Relaxed structures: HfTiO4

One point defect at a time was put into HfTiO4: O vacancy (next to 3 Ti); Hf vacancy (site 1 of 2); Hf vacancy (site 2 of 2). The perfect cell has 36 atoms. Its lattice was held, and the atoms relaxed.

A neutral O vacancy (next to 3 Ti) in HfTiO4 (Cm), 36-atom cell, spin-polarized, relaxed in PBE:
35
Lattice="2.0252 -3.8951 -6.5092 -4.417 1.9476 -6.5031 6.4422 5.8427 -0.0061" pbc="T T T"
Ti -0.647 -1.949 -11.179
O 1.668 1.98 -11.11
O -0.004 -0.083 -10.795
O 3.986 3.903 -10.629
O 2.03 -0.113 -9.04
O 2.013 3.904 -8.981
O -0.352 -1.936 -8.799
O -0.308 1.93 -8.847
Hf -2.516 1.95 -8.454
Hf 0.134 -0.001 -8.353
Hf 3.929 -0.005 -8.444
O 4.444 1.951 -8.355
Hf 6.574 1.967 -8.403
Hf 0.129 3.876 -8.351
Hf 3.9 3.898 -8.419
O -1.989 0.001 -8.343
O 6.778 1.977 -6.452
O 3.737 -0.023 -6.411
O 0.325 0.155 -6.412
O -2.753 1.939 -6.417
O 0.3 3.716 -6.393
O 3.719 3.915 -6.391
Ti 4.013 -0.065 -4.683
Ti 6.455 1.959 -4.667
Ti 3.972 3.937 -4.663
Ti 0.187 -0.176 -4.62
O 6.054 3.879 -4.593
Ti 0.156 4.071 -4.614
O 4.388 5.907 -4.267
O 4.379 1.962 -4.244
O 2.041 -0.088 -4.128
O 2.048 3.967 -4.112
O 0.009 0.124 -2.546
O 4.113 3.899 -2.267
O 2.437 1.942 -1.867

A neutral Hf vacancy (site 2 of 2) in HfTiO4 (Cm), 36-atom cell, spin-polarized, relaxed in PBE:
35
Lattice="2.0252 -3.8951 -6.5092 -4.417 1.9476 -6.5031 6.4422 5.8427 -0.0061" pbc="T T T"
O 1.635 2.005 -11.086
Ti 2.402 3.807 -11.085
O -0.015 0.01 -10.852
O 4.202 3.807 -10.903
O 1.928 4.143 -9.26
O -0.144 -1.933 -9.039
O 1.958 0.056 -8.992
O -0.332 1.933 -8.785
Hf 3.841 0.037 -8.399
Hf 0.102 3.923 -8.414
Hf 0.031 -0.076 -8.319
Hf 6.466 2.031 -8.347
O -2.052 -0.011 -8.204
O 4.375 2.009 -8.244
O 0.301 -0.187 -6.375
O 3.675 0.056 -6.36
O -2.539 1.857 -6.406
O 6.785 2.05 -6.442
O 3.876 3.635 -6.361
O 0.359 3.954 -6.439
Ti 3.927 3.813 -4.682
Ti 0.143 3.993 -4.651
Ti 3.903 0.017 -4.629
Ti 0.088 0.113 -4.591
Ti -2.38 1.944 -4.589
O -0.261 1.946 -4.612
O 6.037 3.736 -4.554
O 4.467 5.824 -4.367
O 4.083 1.908 -4.174
O 2.002 -0.068 -4.093
O 1.969 4.017 -4.11
O -0.055 -0.044 -2.496
O 4.005 3.952 -2.291
Hf 1.849 -0.011 -1.937
O 2.38 1.969 -1.806
